Ta3Cu2Co6Al (Cm)

This crystal was derived from Ta3Ir2Co6Al (Cm; itself made from Ta3Co8Al by substitution) by replacing Ir by Cu.

Method
Structure relaxed by PBEsol in the program VASP. Relaxed separately: the machine-learned potential PET-OMat-S.

Computing times, on virtual CPUs of a shared server
Method | k-points | One run
PBEsol (VASP) | 8×8×4 | 1.8 min on 8 CPUs
PET-OMat-S | n/a | under 1 s on 1 CPU
One run is the wall time to compute the 12-atom cell from scratch, at fixed geometry with those k-points, plus any analysis of its bands, orbitals and charges, which differs between methods.

The density of states is a broadened average over interpolated bands, and can be 20% or more from the value at the Fermi level itself. The properties listed below are for a state with no moment on Co.

Properties
Formation energy (eV/atom): PBEsol gives −0.193, PET-OMat-S gives −0.162
Volume per atom (Å³): PBEsol gives 12.26, PET-OMat-S gives 12.72
Bulk modulus (GPa): PET-OMat-S gives 197
Density of states within 0.4 eV of E_F (states/eV per atom): PBEsol gives 0.97

It has no band gap in PBEsol, and the states at the Fermi level are mainly Co d.

Stability
At 0 K, PET-OMat-S finds no imaginary vibration in a supercell of 48 atoms.

Structure
The crystal is monoclinic, Cm (No. 8), with a = 8.150 Å, b = 4.659 Å, c = 8.198 Å, β = 109.1°. Its sites are Al 2a (0.874, 0, 0.626); Co 4b (0.195, 0.248, 0.823), 2a (0.168, 0, 0.565), 2a (0.667, 0, 0.060), 2a (0.433, 0, 0.795), 2a (0.939, 0, 0.284); Ta 2a (0.378, 0, 0.123), 2a (0.993, 0, 0.985), 2a (0.507, 0, 0.522); Cu 4b (0.199, 0.251, 0.322).